LaBiO2Se (I4mm)

LaBiO2Se was built from LaBiO2Te (I4mm) by replacing Te by Se.

Our DFT code relaxed the cell in r2SCAN, with our DFT code's soft PAW datasets, plane waves to 500 eV, Gaussian smearing of 0.02 eV. That geometry also served for the hybrid HSE06 (VASP). A copy was also relaxed with PBEsol (our DFT code).

Computing times, on virtual CPUs of a shared AMD EPYC server
Method | k-points | One run
r2SCAN (our DFT code) | 6×6×6 | 34 s on 1 CPU
PBEsol (our DFT code) | 6×6×6 | 18 s on 1 CPU
r2SCAN (our DFT code, second run) | 6×6×6 | 25 s on 1 CPU
SCAN+rVV10 (VASP) | 6×6×6 | not given
B3PW91 (VASP) | 3×3×3 | not given
HSE06 (VASP) | 3×3×3 | not given
RPA@r2SCAN (VASP) | n/a | not given
One run is the wall time to compute the 5-atom cell from scratch, at fixed geometry with those k-points, plus any analysis of its bands, orbitals and charges, which differs between methods. The RPA's time for a cell covers about twenty starts of its program, on the primitive cell and several k-meshes, which count as one run.

Spin-orbit coupling is left out of the properties listed below, though the crystal holds Bi.

data_LaBiO2Se
_symmetry_space_group_name_H-M 'I4mm'
_symmetry_Int_Tables_number 107
_cell_length_a 3.962
_cell_length_b 3.962
_cell_length_c 12.466
_cell_angle_alpha 90
_cell_angle_beta 90
_cell_angle_gamma 90
loop_
_atom_site_label
_atom_site_fract_x
_atom_site_fract_y
_atom_site_fract_z
O1 0 0.5 0.0997
Se1 0 0 0.3567
La1 0 0 0.9877
Bi1 0 0 0.689

La has 4 O at 2.42 and 4 Se at 3.24 Å; Bi has 4 O at 2.27 Å.

At 0 K, r2SCAN finds no imaginary vibration at the zone centre, though the machine-learned potential MACE-MPA-0+D3(BJ) finds it unstable against strain. The RPA's numerical error is about 5 meV per atom in a crystal with a clear gap and 15 in one without, or at times three times that, so it doesn't resolve smaller differences. In RPA@r2SCAN (VASP), at the r2SCAN geometry, this crystal's formation energy from the elements is −2.185 eV/atom.

Property | r2SCAN | HSE06 | PBEsol
Band gap (eV) | 1.81 | 2.23 | 1.48
Formation energy (eV/atom) | −2.225 | n/a | −2.073
Volume per atom (Å³) | 19.56 | n/a | 18.93
Mean static permittivity | 41.6 | n/a | 42.1
Bulk modulus (GPa) | n/a | n/a | 77
Harmonic-mean electron mass (m_e) | 0.281 | n/a | 0.232

In r2SCAN the gap is indirect; the valence edge is mainly Se p; the conduction edge is mainly Bi p.